Relaxed structures: Ta3NbW8

One point defect at a time was put into Ta3NbW8: Nb-on-Ta antisite (next to 8 W); W vacancy (site 1 of 8). The perfect cell has 36 atoms. Its lattice was held, and the atoms relaxed.

A neutral Nb-on-Ta antisite (next to 8 W) in Ta3NbW8 (P3m1), 36-atom cell, relaxed in r2SCAN:
{"group": "P31m", "cell": {"a": 7.857, "c": 11.083}, "sites": [["Nb", "1a", 0, 0, 0.6656], ["Nb", "3c", 0, 0.3333, 0.0832], ["Ta", "2b", "1/3", "2/3", 0.6656], ["Ta", "3c", 0, 0.3332, 0.3362], ["Ta", "3c", 0, 0.6668, 0.9981], ["W", "1a", 0, 0, 0.1689], ["W", "1a", 0, 0, 0.4178], ["W", "1a", 0, 0, 0.9153], ["W", "2b", "1/3", "2/3", 0.1689], ["W", "2b", "1/3", "2/3", 0.4174], ["W", "2b", "1/3", "2/3", 0.9156], ["W", "3c", 0, 0.333, 0.5837], ["W", "3c", 0, 0.334, 0.8303], ["W", "3c", 0, 0.666, 0.5008], ["W", "3c", 0, 0.6667, 0.2512], ["W", "3c", 0, 0.667, 0.749]]}

A neutral Nb-on-Ta antisite (next to 8 W) in Ta3NbW8 (P3m1), 36-atom cell, relaxed in PBEsol:
{"group": "P31m", "cell": {"a": 7.813, "c": 11.032}, "sites": [["Nb", "1a", 0, 0, 0.6657], ["Nb", "3c", 0, 0.3333, 0.0832], ["Ta", "2b", "1/3", "2/3", 0.6657], ["Ta", "3c", 0, 0.3332, 0.3359], ["Ta", "3c", 0, 0.6668, 0.9983], ["W", "1a", 0, 0, 0.1686], ["W", "1a", 0, 0, 0.4179], ["W", "1a", 0, 0, 0.9152], ["W", "2b", "1/3", "2/3", 0.1685], ["W", "2b", "1/3", "2/3", 0.4175], ["W", "2b", "1/3", "2/3", 0.9156], ["W", "3c", 0, 0.3329, 0.5836], ["W", "3c", 0, 0.3339, 0.8307], ["W", "3c", 0, 0.6661, 0.5008], ["W", "3c", 0, 0.6667, 0.2511], ["W", "3c", 0, 0.6671, 0.749]]}

A neutral W vacancy (site 1 of 8) in Ta3NbW8 (P3m1), 36-atom cell, relaxed in r2SCAN:
{"group": "P31m", "cell": {"a": 7.857, "c": 11.083}, "sites": [["Nb", "3c", 0, 0.668, 0.0837], ["Ta", "1a", 0, 0, 0.0042], ["Ta", "2b", "1/3", "2/3", 0.9987], ["Ta", "3c", 0, 0.3338, 0.6654], ["Ta", "3c", 0, 0.6795, 0.3336], ["W", "1a", 0, 0, 0.5002], ["W", "1a", 0, 0, 0.7496], ["W", "2b", "1/3", "2/3", 0.252], ["W", "2b", "1/3", "2/3", 0.4993], ["W", "2b", "1/3", "2/3", 0.7489], ["W", "3c", 0, 0.3328, 0.9166], ["W", "3c", 0, 0.3347, 0.417], ["W", "3c", 0, 0.3389, 0.1706], ["W", "3c", 0, 0.6672, 0.5816], ["W", "3c", 0, 0.6679, 0.8303]]}

A neutral W vacancy (site 1 of 8) in Ta3NbW8 (P3m1), 36-atom cell, relaxed in PBEsol:
{"group": "P31m", "cell": {"a": 7.813, "c": 11.032}, "sites": [["Nb", "3c", 0, 0.6676, 0.0838], ["Ta", "1a", 0, 0, 0.0048], ["Ta", "2b", "1/3", "2/3", 0.999], ["Ta", "3c", 0, 0.3338, 0.6655], ["Ta", "3c", 0, 0.679, 0.3332], ["W", "1a", 0, 0, 0.4998], ["W", "1a", 0, 0, 0.7498], ["W", "2b", "1/3", "2/3", 0.2519], ["W", "2b", "1/3", "2/3", 0.4993], ["W", "2b", "1/3", "2/3", 0.749], ["W", "3c", 0, 0.3327, 0.9167], ["W", "3c", 0, 0.3351, 0.417], ["W", "3c", 0, 0.338, 0.1702], ["W", "3c", 0, 0.6674, 0.5816], ["W", "3c", 0, 0.6678, 0.8307]]}
